Relaxed structures: SrCo2PAs

Films of SrCo2PAs with (100) faces were cut to different thicknesses. Each has the bulk's composition, and bare surfaces. The in-plane lattice was held at the bulk's, and all atoms relaxed.

The (100) surface of SrCo2PAs (I4mm), 3.8 Å film, spin-polarized, relaxed in PBEsol:
10
Lattice="11.6411 0 0 0 3.7783 0 0 0 14.8894" pbc="T T F"
As 9.513 1.889 5.57
Co 8.528 0 6.231
P 2.221 1.889 6.569
Co 2.964 0 7.156
Sr 11.47 0 7.277
Sr 5.649 1.889 7.612
Co 8.784 1.889 7.734
P 8.041 0 8.32
Co 2.708 1.889 8.658
As 3.692 0 9.32

The (100) surface of SrCo2PAs (I4mm), 5.7 Å film, spin-polarized, relaxed in PBEsol:
15
Lattice="11.6411 0 0 0 3.7783 0 0 0 16.7789" pbc="T T F"
Sr 5.893 1.889 6.306
As 9.592 1.889 6.342
P 1.983 1.889 6.476
Co 2.905 0 6.696
Co 8.471 0 6.667
Sr 0 0 8.389
As 4.361 0 8.389
P 7.325 0 8.389
Co 3.041 1.889 8.389
Co 8.387 1.889 8.389
Co 2.905 0 10.083
Co 8.471 0 10.111
P 1.983 1.889 10.303
As 9.592 1.889 10.437
Sr 5.893 1.889 10.473

The (100) surface of SrCo2PAs (I4mm), 7.6 Å film, spin-polarized, relaxed in PBEsol:
20
Lattice="11.6411 0 0 0 3.7783 0 0 0 18.6683" pbc="T T F"
As 9.294 1.889 6.202
P 2.427 1.889 6.423
Sr 5.698 1.889 6.461
Co 8.242 0 6.72
Co 3.226 0 6.909
Sr 0.07 0 7.597
Co 8.344 1.889 8.383
P 7.311 0 8.597
Co 3.011 1.889 8.566
As 4.307 0 8.878
As 10.127 1.889 9.79
Co 8.831 0 10.102
P 1.49 1.889 10.071
Co 2.523 0 10.285
Sr 5.891 1.889 11.071
Co 9.046 1.889 11.759
Co 2.421 1.889 11.948
P 8.247 0 12.246
Sr 11.519 0 12.207
As 3.474 0 12.466
